Relaxed structures: Cs2YbCl4

In Cs2YbCl4, every Cs atom was replaced by Na, K, Rb or Tl. Each began in the structure of Cs2YbCl4, and the atoms and the lattice relaxed within its symmetry.

Cs2YbCl4 (I4/mmm), relaxed in r2SCAN (our DFT code):
{"group": "I4/mmm", "cell": {"a": 5.378, "c": 17.32}, "sites": [["Cl", "4c", 0, 0.5, 0], ["Cl", "4e", 0, 0, 0.1575], ["Cs", "4e", 0, 0, 0.3569], ["Yb", "2a", 0, 0, 0]]}

Cs2YbCl4 (I4/mmm), relaxed in rMS-RPBEl (VASP):
{"group": "I4/mmm", "cell": {"a": 5.487, "c": 17.941}, "sites": [["Cl", "4c", 0, 0.5, 0], ["Cl", "4e", 0, 0, 0.1527], ["Cs", "4e", 0, 0, 0.3559], ["Yb", "2a", 0, 0, 0]]}

Na2YbCl4 (I4/mmm), unstable to distortion according to a learned potential, relaxed in PBEsol (our DFT code):
{"group": "I4/mmm", "cell": {"a": 5.258, "c": 14.5}, "sites": [["Cl", "4c", 0, 0.5, 0], ["Cl", "4e", 0, 0, 0.1816], ["Na", "4e", 0, 0, 0.3608], ["Yb", "2a", 0, 0, 0]]}

Na2YbCl4 (I4/mmm), unstable to distortion according to a learned potential, relaxed in HSE06 (our DFT code):
{"group": "I4/mmm", "cell": {"a": 5.395, "c": 14.677}, "sites": [["Cl", "4c", 0, 0.5, 0], ["Cl", "4e", 0, 0, 0.1834], ["Na", "4e", 0, 0, 0.3596], ["Yb", "2a", 0, 0, 0]]}

K2YbCl4 (I4/mmm), unstable to distortion according to a learned potential, relaxed in PBEsol (our DFT code):
{"group": "I4/mmm", "cell": {"a": 5.263, "c": 15.75}, "sites": [["Cl", "4c", 0, 0.5, 0], ["Cl", "4e", 0, 0, 0.1693], ["K", "4e", 0, 0, 0.3597], ["Yb", "2a", 0, 0, 0]]}

K2YbCl4 (I4/mmm), unstable to distortion according to a learned potential, relaxed in rMS-RPBEl (VASP):
{"group": "I4/mmm", "cell": {"a": 5.388, "c": 16.472}, "sites": [["Cl", "4c", 0, 0.5, 0], ["Cl", "4e", 0, 0, 0.1647], ["K", "4e", 0, 0, 0.3566], ["Yb", "2a", 0, 0, 0]]}

K2YbCl4 (I4/mmm), unstable to distortion according to a learned potential, relaxed in HSE06 (our DFT code):
{"group": "I4/mmm", "cell": {"a": 5.4, "c": 16.043}, "sites": [["Cl", "4c", 0, 0.5, 0], ["Cl", "4e", 0, 0, 0.17], ["K", "4e", 0, 0, 0.3585], ["Yb", "2a", 0, 0, 0]]}

Rb2YbCl4 (I4/mmm), relaxed in PBEsol (our DFT code):
{"group": "I4/mmm", "cell": {"a": 5.28, "c": 16.321}, "sites": [["Cl", "4c", 0, 0.5, 0], ["Cl", "4e", 0, 0, 0.1642], ["Rb", "4e", 0, 0, 0.3588], ["Yb", "2a", 0, 0, 0]]}

Rb2YbCl4 (I4/mmm), relaxed in rMS-RPBEl (VASP):
{"group": "I4/mmm", "cell": {"a": 5.424, "c": 17.131}, "sites": [["Cl", "4c", 0, 0.5, 0], ["Cl", "4e", 0, 0, 0.1593], ["Rb", "4e", 0, 0, 0.3563], ["Yb", "2a", 0, 0, 0]]}

Rb2YbCl4 (I4/mmm), relaxed in HSE06 (our DFT code):
{"group": "I4/mmm", "cell": {"a": 5.419, "c": 16.656}, "sites": [["Cl", "4c", 0, 0.5, 0], ["Cl", "4e", 0, 0, 0.1647], ["Rb", "4e", 0, 0, 0.3577], ["Yb", "2a", 0, 0, 0]]}

Tl2YbCl4 (I4/mmm), unstable to distortion according to a learned potential, relaxed in PBEsol (our DFT code):
{"group": "I4/mmm", "cell": {"a": 5.256, "c": 15.644}, "sites": [["Cl", "4c", 0, 0.5, 0], ["Cl", "4e", 0, 0, 0.1702], ["Tl", "4e", 0, 0, 0.3595], ["Yb", "2a", 0, 0, 0]]}

Tl2YbCl4 (I4/mmm), unstable to distortion according to a learned potential, relaxed in rMS-RPBEl (VASP):
{"group": "I4/mmm", "cell": {"a": 5.406, "c": 16.349}, "sites": [["Cl", "4c", 0, 0.5, 0], ["Cl", "4e", 0, 0, 0.1665], ["Tl", "4e", 0, 0, 0.355], ["Yb", "2a", 0, 0, 0]]}

Tl2YbCl4 (I4/mmm), unstable to distortion according to a learned potential, relaxed in HSE06 (our DFT code):
{"group": "I4/mmm", "cell": {"a": 5.423, "c": 16.1}, "sites": [["Cl", "4c", 0, 0.5, 0], ["Cl", "4e", 0, 0, 0.1706], ["Tl", "4e", 0, 0, 0.3565], ["Yb", "2a", 0, 0, 0]]}

Tl2YbCl4 (I4/mmm), held on the lattice of Cs2YbCl4, relaxed in r2SCAN (our DFT code):
{"group": "I4/mmm", "cell": {"a": 5.378, "c": 17.321}, "sites": [["Cl", "4c", 0, 0.5, 0], ["Cl", "4e", 0, 0, 0.1601], ["Tl", "4e", 0, 0, 0.3532], ["Yb", "2a", 0, 0, 0]]}

Tl2YbCl4 (I4/mmm), held on the lattice of Cs2YbCl4, relaxed in PBEsol (our DFT code):
{"group": "I4/mmm", "cell": {"a": 5.316, "c": 17.024}, "sites": [["Cl", "4c", 0, 0.5, 0], ["Cl", "4e", 0, 0, 0.1613], ["Tl", "4e", 0, 0, 0.3526], ["Yb", "2a", 0, 0, 0]]}

Tl2YbCl4 (I4/mmm), held on the lattice of Cs2YbCl4, relaxed in rMS-RPBEl (VASP):
{"group": "I4/mmm", "cell": {"a": 5.486, "c": 17.954}, "sites": [["Cl", "4c", 0, 0.5, 0], ["Cl", "4e", 0, 0, 0.1529], ["Tl", "4e", 0, 0, 0.362], ["Yb", "2a", 0, 0, 0]]}

Tl2YbCl4 (I4/mmm), held on the lattice of Cs2YbCl4, relaxed in HSE06 (our DFT code):
{"group": "I4/mmm", "cell": {"a": 5.463, "c": 17.422}, "sites": [["Cl", "4c", 0, 0.5, 0], ["Cl", "4e", 0, 0, 0.1639], ["Tl", "4e", 0, 0, 0.3499], ["Yb", "2a", 0, 0, 0]]}
